Crystal record: VMoB2 (Cc)

VMoB2 was derived from CrB (Cmcm) by replacing 50% of the Cr by Mo in an ordered pattern, then replacing Cr by V, then rearranging the V and Mo atoms into a pattern of space group Cc.

Method
VASP relaxed the cell in r2SCAN, with PBE PAW potentials (B, V_sv, Mo_sv), a 520 eV cutoff, Gaussian smearing of 0.1 eV. A copy was also relaxed with the machine-learned potential PET-OMat-S.

Computing times, on virtual CPUs of a shared Intel Xeon server
Method | k-points | One run
r2SCAN (VASP) | 6×6×5 | not given
r2SCAN (GPAW) | 6×6×5 | 4.8 min on 8 CPUs
r2SCAN+rVV10 (VASP) | 6×6×5 | not given
PET-OMat-S | n/a | under 1 s on 1 CPU
One run is the wall time to compute the 16-atom cell from scratch, at fixed geometry with those k-points, plus any analysis of its bands, orbitals and charges, which differs between methods.

The density of states is a broadened average over interpolated bands, and can be 20% or more from the value at the Fermi level itself. The k-mesh alone can make changes of about 3% in the density of states, so its trend here is hardly resolved.

Structure
The crystal is monoclinic (Cc). Its primitive cell in extended XYZ format, in Å:
16
Lattice="-1.5553 4.1259 -3.0269 -1.5553 4.1259 3.0269 6.2144 -0.0025 0" pbc="T T T"
B 3.103 3.613 0.759
B -0.004 3.615 0.755
B 3.103 3.666 -2.274
B -0.005 3.667 -2.266
B 3.092 4.664 2.299
B 0.018 4.647 2.299
B 3.125 4.646 -0.785
B -0.015 4.666 -0.786
V 3.108 1.217 0.755
V 0.001 1.219 0.759
V 4.658 2.949 -0.753
V -0.005 7.076 -0.76
Mo 1.552 5.358 0.761
Mo -1.555 5.359 0.752
Mo 1.552 2.937 -0.741
Mo 3.104 7.062 -0.773

Properties
Property | Method and value
Formation energy (eV/atom) | r2SCAN gives −0.715, PET-OMat-S gives −0.681
Volume per atom (Å³) | r2SCAN gives 9.70, PET-OMat-S gives 9.77
Bulk modulus (GPa) | PET-OMat-S gives 280
Density of states within 0.4 eV of E_F (states/eV per atom) | r2SCAN gives 0.43

It has no band gap in r2SCAN, and the states at the Fermi level are mainly V d and Mo d.

Stability
At 0 K, PET-OMat-S finds no imaginary vibration in a supercell of 64 atoms. In r2SCAN another ordering, of space group Pm, lies 16 meV/atom lower.